Trigonal Ga4Te2SeS from first principles

This crystal was derived from In4Te2SeS (R3m; itself made from InSe by substitution) by replacing In by Ga.

r2SCAN+D3(BJ): meta-GGA DFT (our DFT code), gave the structure
HSE06+D3(BJ): hybrid DFT (our DFT code), relaxed for itself
rVV10: plane-wave DFT (our DFT code), relaxed for itself

Computing times, on virtual CPUs of a shared AMD EPYC server
Method | k-points | One run
r2SCAN+D3(BJ) (our DFT code) | 8×8×8 | 2.5 min on 1 CPU
rVV10 (our DFT code) | 8×8×8 | 1.7 min on 1 CPU
TASK (VASP) | 8×8×8 | not given
r2SCAN+rVV10 (our DFT code) | 8×8×8 | 2.1 min on 1 CPU
B1WC (VASP) | 4×4×4 | not given
HSE06+D3(BJ) (our DFT code) | 4×4×4 | 88 s on 2 CPUs
One run is the wall time to compute the 8-atom cell from scratch, at fixed geometry with those k-points, plus any analysis of its bands, orbitals and charges, which differs between methods. Semilocal runs correct the energies, forces and stresses of HSE06+D3(BJ) (our DFT code) for a coarse k-mesh, and a single run's time leaves them out.

Spin-orbit coupling is left out of the properties listed below, though the crystal holds Te. The formation energy's elemental references include the S8 molecule. HSE06+D3(BJ) (our DFT code): In tests on layered crystals, this functional made a layer's own lattice about 1% too small, and put the layers about 3% too close. The HSE06+D3(BJ) k-mesh is coarse, which can put its gap about 0.05 eV off.

data_Ga4Te2SeS
_symmetry_space_group_name_H-M 'R3m'
_symmetry_Int_Tables_number 160
_cell_length_a 3.883
_cell_length_b 3.883
_cell_length_c 48.862
_cell_angle_alpha 90
_cell_angle_beta 90
_cell_angle_gamma 120
loop_
_atom_site_label
_atom_site_fract_x
_atom_site_fract_y
_atom_site_fract_z
S1 0 0 0.6884
Se1 0 0 0.0863
Ga1 0 0 0.9531
Ga2 0 0 0.0028
Ga3 0 0 0.442
Ga4 0 0 0.4916
Te1 0 0 0.5924
Te2 0 0 0.1857

At 0 K, rVV10 finds no imaginary vibration at the zone centre.

Band gap (eV): r2SCAN+D3(BJ) gives 0.97, HSE06+D3(BJ) gives 1.20, rVV10 gives 0.20
Formation energy (eV/atom): r2SCAN+D3(BJ) gives −0.532, HSE06+D3(BJ) gives −0.523, rVV10 gives −0.444
Volume per atom (Å³): r2SCAN+D3(BJ) gives 26.58, HSE06+D3(BJ) gives 25.34, rVV10 gives 27.69
Bulk modulus (GPa): r2SCAN+D3(BJ) gives 29, HSE06+D3(BJ) gives 36, rVV10 gives 30
Harmonic-mean electron mass (m_e): r2SCAN+D3(BJ) gives 0.184

TASK in the program VASP disagrees on the band gap, giving 1.64 eV. mBJ in the program VASP has no result, as it failed a test of convergence.